Crystal record: Ca2PdSe (R-3m)

This crystal was modelled from Ba2PdSe (R-3m) by replacing Ba by Ca.

We optimised the atoms and lattice with plane-wave r2SCAN in VASP, keeping the symmetry. For comparison we relaxed it with PBEsol (Quantum ESPRESSO).

Computing times, on virtual CPUs of a shared Intel Xeon server
Method | k-points | One run
r2SCAN (VASP) | 7×7×7 | not given
PBEsol (Quantum ESPRESSO) | 7×7×7 | 2.1 min on 1 CPU
MS2 (GPAW) | 7×7×7 | not given
LMBJ (VASP) | 7×7×7 | not given
HSE06 (VASP) | 4×4×4 | not given
r2SCANh (VASP) | 4×4×4 | not given
One run is the wall time to compute the 4-atom cell from scratch, at fixed geometry with those k-points, plus any analysis of its bands, orbitals and charges, which differs between methods.

A mobility here is the drift mobility that phonons alone allow, with no impurities, defects or alloy disorder; a Hall mobility can be 0.6 to 2 times that. It is from the Boltzmann equation at the r2SCAN geometry, with bands fitted to a separate HSE06 run and spin–orbit coupling added. The phonons and couplings are PBEsol's, as the program for them takes no meta-GGA. The phonons are adjusted to match the speeds of sound and zone-centre vibrations of r2SCAN (VASP), and PBEsol's permittivity is lowered by a rule tuned to measured ones. In tests with r2SCAN the mobility was 0.7 to 1.2 times the highest measured one for the purest crystals (Si, Ge, GaAs and InP). Across 33 crystals this ratio was typically 1.3, as it was with PBEsol, and between 0.8 and 5 in four cases out of five. A change of under about 10% can be numerical. A review of the runs doubts the band gap from HSE06 (VASP), as the k-points may have missed a band edge, or a crossing of bands.

Property | Method and value
Band gap (eV) | r2SCAN gives 0.58, PBEsol gives 0.34
Formation energy (eV/atom) | r2SCAN gives −1.329, PBEsol gives −1.152
Volume per atom (Å³) | r2SCAN gives 25.84, PBEsol gives 24.86
Electron mobility at 300 K (mean over directions), in cm²/(V s) | r2SCAN gives 810

In r2SCAN the gap is direct; the valence edge is mainly Pd s and Pd d; the conduction edge is mainly Pd p and Ca d. The hybrid r2SCANh in the program VASP disagrees on the band gap, giving 0.91 eV.

At 0 K, r2SCAN finds no imaginary vibration at the zone centre.

Trigonal, R-3m (No. 166, hexagonal axes), with a = 4.143 Å, c = 20.867 Å
Se 3b (0, 0, 1/2)
Pd 3a (0, 0, 0)
Ca 6c (0, 0, 0.2496)